Monoclinic K2AcAlSe4 from first principles

This crystal was derived from K2AcYSe4 (P2/m) by replacing Y by Al.

Method
The geometry is from r2SCAN (our DFT code, 590 eV cutoff) under symmetry constraints. Single-point runs followed with the hybrid HSE06 (VASP). Values from PBEsol (our DFT code) and r2SCAN+SOC (our DFT code) follow a separate relaxation.

Computing times, on virtual CPUs of a shared AMD EPYC server
Method | k-points | One run
r2SCAN (our DFT code) | 4×6×4 | 92 s on 1 CPU
PBEsol (our DFT code) | 4×6×4 | 65 s on 1 CPU
r2SCAN+SOC (our DFT code) | 4×6×4 | 95 s on 2 CPUs
HSE06 (VASP) | 2×4×2 | not given
DSH (VASP) | 2×4×2 | not given
One run is the wall time to compute the 8-atom cell from scratch, at fixed geometry with those k-points, plus any analysis of its bands, orbitals and charges, which differs between methods. One run of DSH (VASP) leaves out the run for its permittivity.

A machine-learned potential finds that this structure, once disturbed, distorts and gains at least 87 meV per atom.

Structure
The crystal is monoclinic (P2/m). Its primitive cell in POSCAR format:
K2AcAlSe4
1.0
7.3331 0 -0.0151
0 4.2315 0
-2.4486 0 7.6717
K Se Al Ac
2 4 1 1
Direct
0 0 0
0.5 0.5 0
0.2002 0 0.6949
0.7998 0 0.3051
0.2191 0.5 0.2933
0.7809 0.5 0.7067
0 0.5 0.5
0.5 0 0.5

K has 6 Se at 3.21 to 3.58 Å; Ac has 6 Se at 3.06 to 3.07 Å; Al has 6 Se at 2.64 to 2.77 Å.

Properties
Property | r2SCAN | HSE06 | PBEsol | r2SCAN+SOC
Band gap (eV) | 1.19 | 1.53 | 0.69 | 1.08
Formation energy (eV/atom) | −1.508 | n/a | −1.281 | −1.507
Volume per atom (Å³) | 29.74 | n/a | 28.90 | 29.71
Bulk modulus (GPa) | n/a | n/a | 37 | n/a
Harmonic-mean electron mass (m_e) | 0.225 | n/a | 0.177 | n/a
Harmonic-mean hole mass (m_e) | 0.45 | n/a | 0.35 | n/a

In r2SCAN the gap is direct; the valence edge is mainly Se p. The hybrid DSH in the program VASP disagrees on the band gap, giving 2.11 eV.

Stability
At 0 K, r2SCAN finds it unstable, with imaginary vibration at the zone centre (down to 83i cm⁻¹), though PBEsol finds no imaginary vibration at the zone centre.